Relaxed structures: CoPtPdNi

The amount of Al in CoPtPdNi was varied, by putting it in place of one Ni atom in cells of 32 and 16 atoms. In each cell the atoms and the lattice relaxed.

Al substituting for Ni in CoPtPdNi (Pmmm), 12.5% Al, spin-polarized, relaxed in PBE:
{"group": "Fmmm", "cell": {"a": 7.752, "b": 14.5, "c": 15.335}, "sites": [["Al", "4b", 0, 0, 0.5], ["Co", "16j", 0.25, 0.25, 0.1244], ["Co", "16n", 0.242, 0, 0.1288], ["Ni", "4a", 0, 0, 0], ["Ni", "8c", 0, 0.25, 0.25], ["Ni", "8h", 0, 0.2481, 0.5], ["Ni", "8i", 0, 0, 0.2487], ["Pd", "16m", 0, 0.1227, 0.3749], ["Pd", "16m", 0, 0.127, 0.1247], ["Pt", "16k", 0.25, 0.1265, 0.25], ["Pt", "16o", 0.249, 0.1235, 0]]}

Al substituting for Ni in CoPtPdNi (Pmmm), 25% Al, spin-polarized, relaxed in PBE:
{"group": "Immm", "cell": {"a": 7.226, "b": 7.697, "c": 7.786}, "sites": [["Al", "2b", 0, 0.5, 0.5], ["Co", "8l", 0, 0.2403, 0.2382], ["Ni", "2a", 0, 0, 0], ["Ni", "2c", 0, 0, 0.5], ["Ni", "2d", 0, 0.5, 0], ["Pd", "8n", 0.2412, 0.25, 0.5], ["Pt", "8m", 0.2431, 0.5, 0.2481]]}
